Relaxed structures: Cd4Se2STe

In Cd4Se2STe, every Cd atom was replaced by Hg or Pb. Each began in the structure of Cd4Se2STe, and the atoms and the lattice relaxed within its symmetry.

Cd4Se2STe (Pm), relaxed in PBEsol (our DFT code):
{"group": "Pm", "cell": {"a": 7.064, "b": 4.329, "c": 7.49, "beta": 90.02}, "sites": [["Cd", "1a", 0.0266, 0, 0.1559], ["Cd", "1a", 0.4766, 0, 0.8199], ["Cd", "1b", 0.4961, 0.5, 0.3488], ["Cd", "1b", 0.9998, 0.5, 0.6753], ["S", "1a", 0.1184, 0, 0.8256], ["Se", "1b", 0.1245, 0.5, 0.3391], ["Se", "1b", 0.6238, 0.5, 0.6748], ["Te", "1a", 0.6308, 0, 0.1606]]}

Cd4Se2STe (Pm), relaxed in mBEEF (VASP):
{"group": "Pm", "cell": {"a": 7.163, "b": 4.39, "c": 7.597, "beta": 90.12}, "sites": [["Cd", "1a", 0.0212, 0, 0.8422], ["Cd", "1a", 0.4789, 0, 0.1787], ["Cd", "1b", 0.0022, 0.5, 0.3267], ["Cd", "1b", 0.4967, 0.5, 0.6513], ["S", "1a", 0.1197, 0, 0.1733], ["Se", "1b", 0.1252, 0.5, 0.6627], ["Se", "1b", 0.6245, 0.5, 0.3266], ["Te", "1a", 0.6282, 0, 0.8385]]}

Cd4Se2STe (Pm), relaxed in HISS (our DFT code):
{"group": "Pm", "cell": {"a": 7.1, "b": 4.342, "c": 7.54, "beta": 90.01}, "sites": [["Cd", "1a", 0.0259, 0, 0.8432], ["Cd", "1a", 0.4779, 0, 0.1805], ["Cd", "1b", 0.4955, 0.5, 0.652], ["Cd", "1b", 0.9999, 0.5, 0.3242], ["S", "1a", 0.1193, 0, 0.1729], ["Se", "1b", 0.1243, 0.5, 0.6603], ["Se", "1b", 0.6235, 0.5, 0.3271], ["Te", "1a", 0.6302, 0, 0.8398]]}

Hg4Se2STe (Pm), relaxed in PBEsol (our DFT code):
{"group": "Pm", "cell": {"a": 7.137, "b": 4.352, "c": 7.545, "beta": 90.01}, "sites": [["Hg", "1a", 0.024, 0, 0.8448], ["Hg", "1a", 0.4734, 0, 0.1772], ["Hg", "1b", 0.4994, 0.5, 0.6499], ["Hg", "1b", 0.9997, 0.5, 0.3276], ["S", "1a", 0.1176, 0, 0.1748], ["Se", "1b", 0.1275, 0.5, 0.6624], ["Se", "1b", 0.624, 0.5, 0.3239], ["Te", "1a", 0.631, 0, 0.8394]]}

Hg4Se2STe (Pm), relaxed in LDA (GPAW):
{"group": "Pm", "cell": {"a": 7.066, "b": 4.308, "c": 7.466, "beta": 90.0}, "sites": [["Hg", "1a", 0.0232, 0, 0.8447], ["Hg", "1a", 0.4744, 0, 0.1767], ["Hg", "1b", 0.4993, 0.5, 0.6511], ["Hg", "1b", 0.9997, 0.5, 0.3271], ["S", "1a", 0.1177, 0, 0.1748], ["Se", "1b", 0.1271, 0.5, 0.6623], ["Se", "1b", 0.624, 0.5, 0.3242], ["Te", "1a", 0.631, 0, 0.8392]]}

Hg4Se2STe (Pm), relaxed in mBEEF (VASP):
{"group": "Pm", "cell": {"a": 7.204, "b": 4.388, "c": 7.608, "beta": 90.01}, "sites": [["Hg", "1a", 0.0169, 0, 0.1569], ["Hg", "1a", 0.4782, 0, 0.8269], ["Hg", "1b", 0.5003, 0.5, 0.3467], ["Hg", "1b", 0.9992, 0.5, 0.67], ["S", "1a", 0.1204, 0, 0.827], ["Se", "1b", 0.1283, 0.5, 0.3366], ["Se", "1b", 0.6237, 0.5, 0.6734], ["Te", "1a", 0.6295, 0, 0.1625]]}

Hg4Se2STe (Pm), relaxed in HSE06 (our DFT code):
{"group": "Pm", "cell": {"a": 7.191, "b": 4.386, "c": 7.608, "beta": 90.0}, "sites": [["Hg", "1a", 0.0228, 0, 0.1565], ["Hg", "1a", 0.4756, 0, 0.8227], ["Hg", "1b", 0.4991, 0.5, 0.3485], ["Hg", "1b", 0.9992, 0.5, 0.6726], ["S", "1a", 0.1189, 0, 0.8264], ["Se", "1b", 0.1271, 0.5, 0.3379], ["Se", "1b", 0.6235, 0.5, 0.6744], ["Te", "1a", 0.6302, 0, 0.161]]}

Hg4Se2STe (Pm), relaxed in HISS (our DFT code):
{"group": "Pm", "cell": {"a": 7.131, "b": 4.366, "c": 7.536, "beta": 90.05}, "sites": [["Hg", "1a", 0.0225, 0, 0.1561], ["Hg", "1a", 0.4757, 0, 0.8237], ["Hg", "1b", 0.5001, 0.5, 0.3484], ["Hg", "1b", 0.9985, 0.5, 0.6719], ["S", "1a", 0.1188, 0, 0.8251], ["Se", "1b", 0.1273, 0.5, 0.337], ["Se", "1b", 0.6234, 0.5, 0.6757], ["Te", "1a", 0.6302, 0, 0.1621]]}

Pb4Se2STe (Pm), unstable to distortion according to a learned potential, relaxed in PBEsol (our DFT code):
{"group": "Pm", "cell": {"a": 6.144, "b": 4.694, "c": 9.801, "beta": 90.17}, "sites": [["Pb", "1a", 0.0657, 0, 0.8386], ["Pb", "1a", 0.5394, 0, 0.1727], ["Pb", "1b", 0.0585, 0.5, 0.3275], ["Pb", "1b", 0.5592, 0.5, 0.6494], ["S", "1a", 0.0738, 0, 0.1639], ["Se", "1b", 0.066, 0.5, 0.6537], ["Se", "1b", 0.5661, 0.5, 0.3427], ["Te", "1a", 0.568, 0, 0.8516]]}

Pb4Se2STe (Pm), unstable to distortion according to a learned potential, relaxed in LDA (GPAW):
{"group": "Pm", "cell": {"a": 6.067, "b": 4.628, "c": 9.684, "beta": 90.16}, "sites": [["Pb", "1a", 0.0653, 0, 0.8398], ["Pb", "1a", 0.5426, 0, 0.1721], ["Pb", "1b", 0.0586, 0.5, 0.328], ["Pb", "1b", 0.56, 0.5, 0.6492], ["S", "1a", 0.0715, 0, 0.1627], ["Se", "1b", 0.0655, 0.5, 0.6532], ["Se", "1b", 0.5657, 0.5, 0.343], ["Te", "1a", 0.5675, 0, 0.8521]]}

Pb4Se2STe (Pm), unstable to distortion according to a learned potential, relaxed in r2SCAN (our DFT code) (doubtful: it relaxed to a cell whose proportions differ from the given one's by over 8%):
{"group": "Pm", "cell": {"a": 6.261, "b": 4.445, "c": 10.489, "beta": 90.13}, "sites": [["Pb", "1a", 0.0647, 0, 0.1672], ["Pb", "1a", 0.5321, 0, 0.8294], ["Pb", "1b", 0.0555, 0.5, 0.6697], ["Pb", "1b", 0.5528, 0.5, 0.3509], ["S", "1a", 0.083, 0, 0.8316], ["Se", "1b", 0.0704, 0.5, 0.347], ["Se", "1b", 0.5701, 0.5, 0.6556], ["Te", "1a", 0.568, 0, 0.1486]]}

Pb4Se2STe (Pm), unstable to distortion according to a learned potential, relaxed in mBEEF (VASP):
{"group": "Pm", "cell": {"a": 6.271, "b": 4.634, "c": 10.144, "beta": 90.12}, "sites": [["Pb", "1a", 0.0667, 0, 0.167], ["Pb", "1a", 0.5258, 0, 0.8281], ["Pb", "1b", 0.052, 0.5, 0.6714], ["Pb", "1b", 0.5469, 0.5, 0.35], ["S", "1a", 0.0852, 0, 0.8297], ["Se", "1b", 0.0752, 0.5, 0.3454], ["Se", "1b", 0.5735, 0.5, 0.6583], ["Te", "1a", 0.5713, 0, 0.1501]]}

Hg4Se2STe (Pm), held on the lattice of Cd4Se2STe, relaxed in PBEsol (our DFT code):
{"group": "Pm", "cell": {"a": 7.064, "b": 4.329, "c": 7.49, "beta": 90.02}, "sites": [["Hg", "1a", 0.0255, 0, 0.1549], ["Hg", "1a", 0.4723, 0, 0.8226], ["Hg", "1b", 0.5009, 0.5, 0.3509], ["Hg", "1b", 0, 0.5, 0.6718], ["S", "1a", 0.1158, 0, 0.8242], ["Se", "1b", 0.1273, 0.5, 0.3372], ["Se", "1b", 0.6237, 0.5, 0.6778], ["Te", "1a", 0.631, 0, 0.1607]]}

Hg4Se2STe (Pm), held on the lattice of Cd4Se2STe, relaxed in LDA (GPAW):
{"group": "Pm", "cell": {"a": 6.974, "b": 4.269, "c": 7.382, "beta": 90.02}, "sites": [["Hg", "1a", 0.0249, 0, 0.1546], ["Hg", "1a", 0.4725, 0, 0.8235], ["Hg", "1b", 0.501, 0.5, 0.3503], ["Hg", "1b", 0.9997, 0.5, 0.6718], ["S", "1a", 0.1156, 0, 0.8235], ["Se", "1b", 0.1274, 0.5, 0.337], ["Se", "1b", 0.624, 0.5, 0.6783], ["Te", "1a", 0.6315, 0, 0.161]]}

Hg4Se2STe (Pm), held on the lattice of Cd4Se2STe, relaxed in r2SCAN (our DFT code):
{"group": "Pm", "cell": {"a": 7.126, "b": 4.369, "c": 7.565, "beta": 90.01}, "sites": [["Hg", "1a", 0.0255, 0, 0.1551], ["Hg", "1a", 0.4726, 0, 0.8231], ["Hg", "1b", 0.5012, 0.5, 0.3508], ["Hg", "1b", 0.9993, 0.5, 0.6711], ["S", "1a", 0.1161, 0, 0.8243], ["Se", "1b", 0.1275, 0.5, 0.3373], ["Se", "1b", 0.6234, 0.5, 0.6773], ["Te", "1a", 0.631, 0, 0.1609]]}

Hg4Se2STe (Pm), held on the lattice of Cd4Se2STe, relaxed in mBEEF (VASP):
{"group": "Pm", "cell": {"a": 7.163, "b": 4.39, "c": 7.597, "beta": 90.14}, "sites": [["Hg", "1a", 0.0178, 0, 0.8433], ["Hg", "1a", 0.4787, 0, 0.1728], ["Hg", "1b", 0.5008, 0.5, 0.653], ["Hg", "1b", 0.9995, 0.5, 0.33], ["S", "1a", 0.1198, 0, 0.1737], ["Se", "1b", 0.1277, 0.5, 0.6639], ["Se", "1b", 0.6232, 0.5, 0.3262], ["Te", "1a", 0.6291, 0, 0.8372]]}

Hg4Se2STe (Pm), held on the lattice of Cd4Se2STe, relaxed in HSE06 (our DFT code):
{"group": "Pm", "cell": {"a": 7.14, "b": 4.368, "c": 7.585, "beta": 90.02}, "sites": [["Hg", "1a", 0.0237, 0, 0.8435], ["Hg", "1a", 0.4754, 0, 0.1775], ["Hg", "1b", 0.4999, 0.5, 0.6513], ["Hg", "1b", 0.9995, 0.5, 0.3274], ["S", "1a", 0.118, 0, 0.1736], ["Se", "1b", 0.1268, 0.5, 0.6619], ["Se", "1b", 0.6233, 0.5, 0.3253], ["Te", "1a", 0.6301, 0, 0.8394]]}

Hg4Se2STe (Pm), held on the lattice of Cd4Se2STe, relaxed in HISS (our DFT code):
{"group": "Pm", "cell": {"a": 7.102, "b": 4.342, "c": 7.541, "beta": 90.02}, "sites": [["Hg", "1a", 0.0229, 0, 0.8439], ["Hg", "1a", 0.4759, 0, 0.1764], ["Hg", "1b", 0.5001, 0.5, 0.6515], ["Hg", "1b", 0.9987, 0.5, 0.3278], ["S", "1a", 0.1185, 0, 0.1742], ["Se", "1b", 0.1269, 0.5, 0.6622], ["Se", "1b", 0.6233, 0.5, 0.3253], ["Te", "1a", 0.6302, 0, 0.8389]]}
